Relaxed structures: YCuO2

The amount of Nb in YCuO2 was varied, by putting it in place of one Cu atom in cells of 28 and 16 atoms. In each cell the atoms and the lattice relaxed.

Nb substituting for Cu in YCuO2 (R-3m), 14.3% Nb, spin-polarized, relaxed in r2SCAN (doubtful: the cells may differ in a second way, such as a distortion that only some of them made, so their differences needn't come from the stated change):
{"group": "R-3", "cell": {"a": 9.302, "c": 17.096}, "sites": [["Cu", "18f", 0.0285, 0.5728, 0.3326], ["Nb", "3a", 0, 0, 0], ["O", "6c", 0, 0, 0.1133], ["O", "18f", 0.0489, 0.8033, 0.7712], ["O", "18f", 0.0577, 0.8163, 0.5608], ["Y", "3b", 0, 0, 0.5], ["Y", "18f", 0.0475, 0.8044, 0.1766]]}

Nb substituting for Cu in YCuO2 (R-3m), 14.3% Nb, spin-polarized, relaxed in PBEsol (doubtful: the cells may differ in a second way, such as a distortion that only some of them made, so their differences needn't come from the stated change):
{"group": "R-3", "cell": {"a": 9.255, "c": 16.82}, "sites": [["Cu", "18f", 0.0091, 0.5597, 0.3327], ["Nb", "3a", 0, 0, 0], ["O", "6c", 0, 0, 0.1144], ["O", "18f", 0.0483, 0.8027, 0.7706], ["O", "18f", 0.0584, 0.8175, 0.5615], ["Y", "3b", 0, 0, 0.5], ["Y", "18f", 0.0473, 0.8035, 0.1771]]}

Nb substituting for Cu in YCuO2 (R-3m), 14.3% Nb, spin-polarized, relaxed in HSE06 (doubtful: the cells may differ in a second way, such as a distortion that only some of them made, so their differences needn't come from the stated change):
{"group": "R-3", "cell": {"a": 9.35, "c": 17.21}, "sites": [["Cu", "18f", 0.065, 0.2625, 0.1665], ["Nb", "3b", 0, 0, 0.5], ["O", "6c", 0, 0, 0.3886], ["O", "18f", 0.0476, 0.2411, 0.2732], ["O", "18f", 0.0532, 0.2395, 0.0597], ["Y", "3a", 0, 0, 0], ["Y", "18f", 0.0473, 0.2429, 0.6732]]}

Nb substituting for Cu in YCuO2 (R-3m), 25% Nb, spin-polarized, relaxed in r2SCAN (doubtful: the cells may differ in a second way, such as a distortion that only some of them made, so their differences needn't come from the stated change):
{"group": "R-3m", "cell": {"a": 7.108, "c": 17.274}, "sites": [["Cu", "9d", 0, 0.5, 0.5], ["Nb", "3b", 0, 0, 0.5], ["O", "6c", 0, 0, 0.3892], ["O", "18h", 0.0009, 0.5004, 0.3926], ["Y", "3a", 0, 0, 0], ["Y", "9e", 0, 0.5, 0]]}

Nb substituting for Cu in YCuO2 (R-3m), 25% Nb, spin-polarized, relaxed in PBEsol (doubtful: the cells may differ in a second way, such as a distortion that only some of them made, so their differences needn't come from the stated change):
{"group": "R-3m", "cell": {"a": 7.07, "c": 17.126}, "sites": [["Cu", "9d", 0, 0.5, 0.5], ["Nb", "3b", 0, 0, 0.5], ["O", "6c", 0, 0, 0.3892], ["O", "18h", 0.001, 0.5005, 0.3923], ["Y", "3a", 0, 0, 0], ["Y", "9e", 0, 0.5, 0]]}
